Relaxed structures: Si3C2Ge

The amount of N in Si3C2Ge was varied, by putting it in place of one C atom in cells of 30 and 12 atoms. In each cell the atoms and the lattice relaxed.

Si3C2Ge (I-4m2), relaxed in PBEsol (GPAW):
{"group": "I-4m2", "cell": {"a": 3.266, "c": 14.849}, "sites": [["C", "4e", 0, 0, 0.3201], ["Ge", "2a", 0, 0, 0], ["Si", "2d", 0, 0.5, 0.75], ["Si", "4f", 0, 0.5, 0.1116]]}

N substituting for C in Si3C2Ge (I-4m2), 10% N, relaxed in PBEsol (GPAW):
30
Lattice="-6.3243 3.1682 0 -3.1431 -6.2983 0 4.7337 1.5651 7.8333" pbc="T T T"
Ge -6.309 -3.138 0.002
Ge -3.506 -5.946 0.219
Ge -2.788 -3.497 0.219
Si -4.622 -3.134 1.701
Si -4.853 3.156 1.701
Si -1.099 -3.155 1.898
Si -2.052 0.009 1.898
Si -4.738 0.011 1.97
C -1.553 -4.778 2.836
C -1.575 -1.573 2.823
C -1.597 1.632 2.836
C -4.705 -1.636 2.886
C -4.77 1.659 2.886
Si -6.314 -1.565 3.891
Si -3.107 -1.596 3.934
Si -0.043 -1.55 3.934
Si -3.161 1.587 3.891
Si -0.004 1.576 3.915
N -3.166 3.161 4.93
C -3.119 -3.159 5.012
C -0.077 -3.171 4.974
C -3.073 0.026 4.974
C -0.032 0.013 5.012
Si 1.599 -0.495 5.893
Si -4.738 0.011 5.861
Si -1.606 3.648 5.893
Si -1.592 -3.274 6.149
Si -1.559 0.128 6.149
Ge 1.302 1.138 7.648
Ge -1.31 2.015 7.648

N substituting for C in Si3C2Ge (I-4m2), 25% N, relaxed in PBEsol (GPAW):
12
Lattice="2.9534 2.9463 0 2.9764 -2.9692 0 -1.4767 -1.4732 -9.6795" pbc="T T T"
Ge 1.477 1.473 -8.969
Si 0.252 -1.469 -7.089
Si 2.724 -1.5 -7.089
C 2.965 -0.011 -5.952
C 0 0 -5.918
Si 1.5 0.002 -4.86
Si 4.43 -0.025 -4.86
N 1.477 1.473 -3.763
C 1.488 -1.485 -3.729
Si 2.98 -1.734 -2.576
Si 2.949 1.712 -2.576
Ge 2.965 -0.011 -0.695
